Computed properties of Hg6As3PCl4 (P1)

This crystal was built from Hg3As2Cl2 (P-1) by replacing 25% of the As by P in an ordered pattern.

The geometry is from HSE06+D3 (VASP, 450 eV cutoff). Values from r2SCAN+D3(BJ) (VASP) and rev-vdW-DF2 (Quantum ESPRESSO) follow a separate relaxation.

Computing times, on virtual CPUs of a shared AMD EPYC server
Method | k-points | One run
HSE06+D3 (VASP) | 3×2×2 | not given
rev-vdW-DF2 (Quantum ESPRESSO) | 5×4×3 | 7 min on 8 CPUs
r2SCAN+D3(BJ) (VASP) | 5×4×3 | not given
One run is the wall time to compute the 14-atom cell from scratch, at fixed geometry with those k-points, plus any analysis of its bands, orbitals and charges, which differs between methods. Semilocal runs correct the energies, forces and stresses of HSE06+D3 (VASP) for a coarse k-mesh, and a single run's time leaves them out.

Spin-orbit coupling is left out of the properties listed below, though the crystal holds Hg. The formation energy's elemental references include orthorhombic P. HSE06+D3 (VASP): In tests on layered crystals, this functional mostly had a layer's own lattice within 1%, but put the layers 2 to 3% too far apart. The HSE06+D3 k-mesh is coarse, which can put its gap about 0.05 eV off.

Triclinic, P1 (No. 1), with a = 6.175 Å, b = 8.438 Å, c = 8.855 Å, α = 109.0°, β = 94.0°, γ = 107.4°
Cl (0.264, 0.990, 0.615), (0.759, 0.492, 0.622), (0.740, 0.005, 0.378), (0.231, 0.506, 0.379)
P (0.066, 0.734, 0.035)
As (0.556, 0.224, 0.029), (0.948, 0.274, 0.971), (0.438, 0.779, 0.973)
Hg (0.004, 0.998, 0.003), (0.502, 0.503, 0.001), (0.181, 0.864, 0.323), (0.676, 0.365, 0.329), (0.824, 0.132, 0.671), (0.311, 0.634, 0.673)

Property | HSE06+D3 | r2SCAN+D3(BJ) | rev-vdW-DF2
Band gap (eV) | 1.52 | 1.09 | 0.64
Formation energy (eV/atom) | n/a | −0.362 | −0.315
Volume per atom (Å³) | 29.20 | 28.17 | 28.62
Harmonic-mean electron mass (m_e) | n/a | 0.309 | n/a
Harmonic-mean hole mass (m_e) | n/a | 0.30 | n/a

In HSE06+D3 the gap is indirect.